Relaxed structures: Sn2Se3

In Sn2Se3, a fraction x of the Se atoms was replaced by S. Every composition used one cell of 10 atoms with 6 of these sites, and the atoms and the lattice relaxed.

Sn2Se3 (C2/m), relaxed in r2SCAN+rVV10 (our DFT code):
{"group": "C2/m", "cell": {"a": 6.921, "b": 3.994, "c": 9.687, "beta": 103.73}, "sites": [["Se", "2a", 0, 0, 0], ["Se", "4i", 0.2176, 0, 0.6514], ["Sn", "4i", 0.1031, 0.5, 0.8087]]}

Sn2Se2S (Pm), relaxed in r2SCAN+rVV10 (our DFT code):
{"group": "Pm", "cell": {"a": 6.839, "b": 3.947, "c": 9.552, "beta": 103.56}, "sites": [["S", "1a", 0.0006, 0, 0.0019], ["S", "1a", 0.2228, 0, 0.6679], ["Se", "1a", 0.7839, 0, 0.3442], ["Se", "1b", 0.2795, 0.5, 0.3492], ["Se", "1b", 0.5007, 0.5, 0.0008], ["Se", "1b", 0.7164, 0.5, 0.6464], ["Sn", "1a", 0.3934, 0, 0.1896], ["Sn", "1a", 0.6007, 0, 0.8063], ["Sn", "1b", 0.1035, 0.5, 0.8115], ["Sn", "1b", 0.8985, 0.5, 0.1822]]}

Sn2Se2S (Pm), relaxed in LDA (CP2K):
{"group": "Pm", "cell": {"a": 6.773, "b": 3.916, "c": 9.15, "beta": 104.1}, "sites": [["S", "1a", 0.2179, 0, 0.6529], ["S", "1a", 0.9998, 0, 0.9989], ["Se", "1a", 0.7894, 0, 0.3591], ["Se", "1b", 0.2844, 0.5, 0.3651], ["Se", "1b", 0.4998, 0.5, 0.9994], ["Se", "1b", 0.7114, 0.5, 0.632], ["Sn", "1a", 0.3957, 0, 0.1981], ["Sn", "1a", 0.5993, 0, 0.8005], ["Sn", "1b", 0.1015, 0.5, 0.8045], ["Sn", "1b", 0.9008, 0.5, 0.1894]]}

Sn4Se3S3 (P2/m), relaxed in r2SCAN+rVV10 (our DFT code):
{"group": "P2/m", "cell": {"a": 6.789, "b": 3.923, "c": 9.472, "beta": 103.11}, "sites": [["S", "1a", 0, 0, 0], ["S", "2m", 0.2243, 0, 0.6674], ["Se", "1e", 0.5, 0.5, 0], ["Se", "2n", 0.2797, 0.5, 0.3561], ["Sn", "2m", 0.3966, 0, 0.1941], ["Sn", "2n", 0.1042, 0.5, 0.8132]]}

Sn4Se3S3 (P2/m), relaxed in LDA (CP2K):
{"group": "P2/m", "cell": {"a": 6.724, "b": 3.892, "c": 9.066, "beta": 103.72}, "sites": [["S", "1a", 0, 0, 0], ["S", "2m", 0.2187, 0, 0.6519], ["Se", "1e", 0.5, 0.5, 0], ["Se", "2n", 0.2853, 0.5, 0.3714], ["Sn", "2m", 0.3985, 0, 0.2014], ["Sn", "2n", 0.1019, 0.5, 0.8056]]}

Sn4SeS5 (Pm), relaxed in r2SCAN+rVV10 (our DFT code):
{"group": "Pm", "cell": {"a": 6.713, "b": 3.874, "c": 9.34, "beta": 103.79}, "sites": [["S", "1a", 0.0004, 0, 0.0002], ["S", "1a", 0.2204, 0, 0.6624], ["S", "1a", 0.7765, 0, 0.3333], ["S", "1b", 0.4996, 0.5, 0.0003], ["S", "1b", 0.7217, 0.5, 0.661], ["Se", "1b", 0.2842, 0.5, 0.352], ["Sn", "1a", 0.3974, 0, 0.1849], ["Sn", "1a", 0.6043, 0, 0.8098], ["Sn", "1b", 0.1031, 0.5, 0.8111], ["Sn", "1b", 0.8924, 0.5, 0.1849]]}

Sn4SeS5 (Pm), relaxed in LDA (CP2K):
{"group": "Pm", "cell": {"a": 6.646, "b": 3.838, "c": 8.943, "beta": 104.31}, "sites": [["S", "1a", 0.2152, 0, 0.6478], ["S", "1a", 0.7819, 0, 0.3488], ["S", "1a", 0.9997, 0, 0.9988], ["S", "1b", 0.4994, 0.5, 0.9985], ["S", "1b", 0.7165, 0.5, 0.6461], ["Se", "1b", 0.2894, 0.5, 0.3667], ["Sn", "1a", 0.4001, 0, 0.1924], ["Sn", "1a", 0.6022, 0, 0.8032], ["Sn", "1b", 0.1008, 0.5, 0.8047], ["Sn", "1b", 0.8949, 0.5, 0.1928]]}
